Computed properties of Ge4TiSnO8 (P2/m)

This crystal was built from Ge4HfSnO8 (P2/m; itself made from Cd2SnO4 by substitution) by replacing Hf by Ti.

PBEsol: plane-wave DFT (VASP), gave the structure
r2SCAN: meta-GGA DFT (VASP), at the PBEsol geometry

Computing times, on virtual CPUs of a shared server
Method | k-points | One run
PBEsol (VASP) | 5×11×4 | 4 min on 4 CPUs
r2SCAN (VASP) | 5×11×4 | 4.1 min on 6 CPUs
One run is the wall time to compute the 14-atom cell from scratch, at fixed geometry with those k-points, plus any analysis of its bands, orbitals and charges, which differs between methods.

An atom moved by 0.9 Å as the cell relaxed, so its bonds may not be those that it was built with. The cell's proportions changed by 56% as it relaxed.

Monoclinic, P2/m (No. 10), with a = 7.296 Å, b = 3.036 Å, c = 8.849 Å, β = 90.5°
O 2m (0.790, 0, 0.160), 2m (0.302, 0, 0.347), 2n (0.384, 1/2, 0.608), 2n (0.129, 1/2, 0.117)
Ge 2n (0.616, 1/2, 0.170), 2n (0.130, 1/2, 0.340)
Sn 1a (0, 0, 0)
Ti 1g (1/2, 0, 1/2)

Ti has 6 O at 1.97 to 1.99 Å; Sn has 6 O at 2.06 to 2.09 Å; Ge has 3 O at 1.96 to 1.98 Å.

Band gap (eV): PBEsol gives 0.94, r2SCAN gives 1.15
Formation energy (eV/atom): PBEsol gives −1.701
Volume per atom (Å³): PBEsol gives 14.00
Harmonic-mean hole mass (m_e): PBEsol gives 0.88

In PBEsol the gap is nearly direct; the valence edge is mainly Ge s and O p; the conduction edge is mainly Ti d. Local-orbital PBE in the program CP2K disagrees on the volume per atom, giving 15.01 Å³. The machine-learned potential MACE-MPA-0 has no result, as it relaxes the crystal to another structure.